Relaxed structures: Yb2RbTlS2Se2

Biaxial strain was applied to Yb2RbTlS2Se2 in the (0001) plane. Positive strain is tensile. Indices refer to the conventional cell of the ordered crystal (R3m). The atoms and the rest of the lattice relaxed, so that the only stress is the imposed one.

Yb2RbTlS2Se2 (R3m), relaxed in PBEsol:
{"group": "R3m", "cell": {"a": 4.04, "c": 44.617}, "sites": [["Rb", "3a", 0, 0, 0.7514], ["S", "3a", 0, 0, 0.1369], ["S", "3a", 0, 0, 0.6299], ["Se", "3a", 0, 0, 0.3639], ["Se", "3a", 0, 0, 0.8712], ["Tl", "3a", 0, 0, 0.2509], ["Yb", "3a", 0, 0, 0.5006], ["Yb", "3a", 0, 0, 0.9952]]}

Yb2RbTlS2Se2 (R3m), -1.2% biaxial strain in the (0001) plane, relaxed in PBEsol:
{"group": "R3m", "cell": {"a": 3.992, "c": 45.109}, "sites": [["Rb", "3a", 0, 0, 0.7515], ["S", "3a", 0, 0, 0.1366], ["S", "3a", 0, 0, 0.6299], ["Se", "3a", 0, 0, 0.3642], ["Se", "3a", 0, 0, 0.871], ["Tl", "3a", 0, 0, 0.2509], ["Yb", "3a", 0, 0, 0.5005], ["Yb", "3a", 0, 0, 0.9953]]}

Yb2RbTlS2Se2 (R3m), -2.4% biaxial strain in the (0001) plane, relaxed in PBEsol:
{"group": "R3m", "cell": {"a": 3.943, "c": 45.614}, "sites": [["Rb", "3a", 0, 0, 0.2484], ["S", "3a", 0, 0, 0.3699], ["S", "3a", 0, 0, 0.8637], ["Se", "3a", 0, 0, 0.1292], ["Se", "3a", 0, 0, 0.6354], ["Tl", "3a", 0, 0, 0.749], ["Yb", "3a", 0, 0, 0.0045], ["Yb", "3a", 0, 0, 0.4997]]}

Yb2RbTlS2Se2 (R3m), -3.6% biaxial strain in the (0001) plane, relaxed in PBEsol:
{"group": "R3m", "cell": {"a": 3.895, "c": 46.128}, "sites": [["Rb", "3a", 0, 0, 0.2483], ["S", "3a", 0, 0, 0.3698], ["S", "3a", 0, 0, 0.8641], ["Se", "3a", 0, 0, 0.1295], ["Se", "3a", 0, 0, 0.6351], ["Tl", "3a", 0, 0, 0.7489], ["Yb", "3a", 0, 0, 0.0044], ["Yb", "3a", 0, 0, 0.4999]]}

Yb2RbTlS2Se2 (R3m), -3.6% biaxial strain in the (0001) plane, other dimensions held, relaxed in PBEsol:
{"group": "R3m", "cell": {"a": 3.895, "c": 44.617}, "sites": [["Rb", "3a", 0, 0, 0.2485], ["S", "3a", 0, 0, 0.3708], ["S", "3a", 0, 0, 0.8642], ["Se", "3a", 0, 0, 0.1284], ["Se", "3a", 0, 0, 0.635], ["Tl", "3a", 0, 0, 0.7489], ["Yb", "3a", 0, 0, 0.0045], ["Yb", "3a", 0, 0, 0.4997]]}
